Computed properties of HfZr2Ir6Pt3 (C2/m)

HfZr2Ir6Pt3 was built from ZrIr2Pt (P4/mmm) by replacing 33.3% of the Zr by Hf in an ordered pattern.

The geometry is from r2SCAN (our DFT code, 500 eV cutoff) under symmetry constraints. Values from the hybrid HSE06 (our DFT code), PBEsol (our DFT code) and the machine-learned potential SevenNet-0 follow a separate relaxation.

Computing times, on virtual CPUs of a shared AMD EPYC server
Method | k-points | One run
r2SCAN (our DFT code) | 6×6×4 | 1.9 min on 1 CPU
r2SCAN (VASP) | 6×6×4 | not given
PBEsol (our DFT code) | 6×6×4 | 73 s on 1 CPU
TPSS (VASP) | 6×6×4 | not given
SCAN+rVV10 (VASP) | 6×6×4 | not given
HSE06 (our DFT code) | 6×6×4 | 64 s on 8 CPUs
SevenNet-0 | n/a | under 1 s on 1 CPU
One run is the wall time to compute the 12-atom cell from scratch, at fixed geometry with those k-points, plus any analysis of its bands, orbitals and charges, which differs between methods.

HSE06 tends to make a metal's bands too wide and its moments too large, so a GGA is often nearer to measurement. The density of states is a broadened average over interpolated bands, and can be 20% or more from the value at the Fermi level itself. The k-mesh alone can make changes of about 3% in the density of states, so its trend here is hardly resolved.

The crystal is monoclinic (C2/m). Its primitive cell in POSCAR format:
HfZr2Ir6Pt3
1.0
-3.9928 0.0006 -3.9165
-0.0006 3.9928 -3.9165
3.9932 -3.9932 -3.9163
Hf Zr Ir Pt
1 2 6 3
Direct
0 0 0
0.3335 0.3335 0.3343
0.6665 0.6665 0.6657
0.6673 0.1662 0.6675
0 0.5 0
0.3327 0.8338 0.3325
0.5 0 0
0.8338 0.3327 0.3325
0.1662 0.6673 0.6675
0.5 0.5 0
0.8336 0.8336 0.3326
0.1664 0.1664 0.6674

Property | r2SCAN | HSE06 | PBEsol | SevenNet-0
Formation energy (eV/atom) | −0.913 | −1.012 | −0.852 | −0.812
Volume per atom (Å³) | 15.61 | 15.43 | 15.35 | 16.00
Bulk modulus (GPa) | n/a | 289 | 288 | 258
Density of states within 0.4 eV of E_F (states/eV per atom) | 0.48 | 0.33 | 0.52 | n/a
Shear modulus (GPa) | n/a | 181 | 171 | 55
Debye temperature from elasticity (K) | n/a | 411 | 400 | 233

It has no band gap in r2SCAN, and the states at the Fermi level are mainly Ir d. It has none in HSE06 either.

At 0 K, r2SCAN finds no imaginary vibration at the zone centre.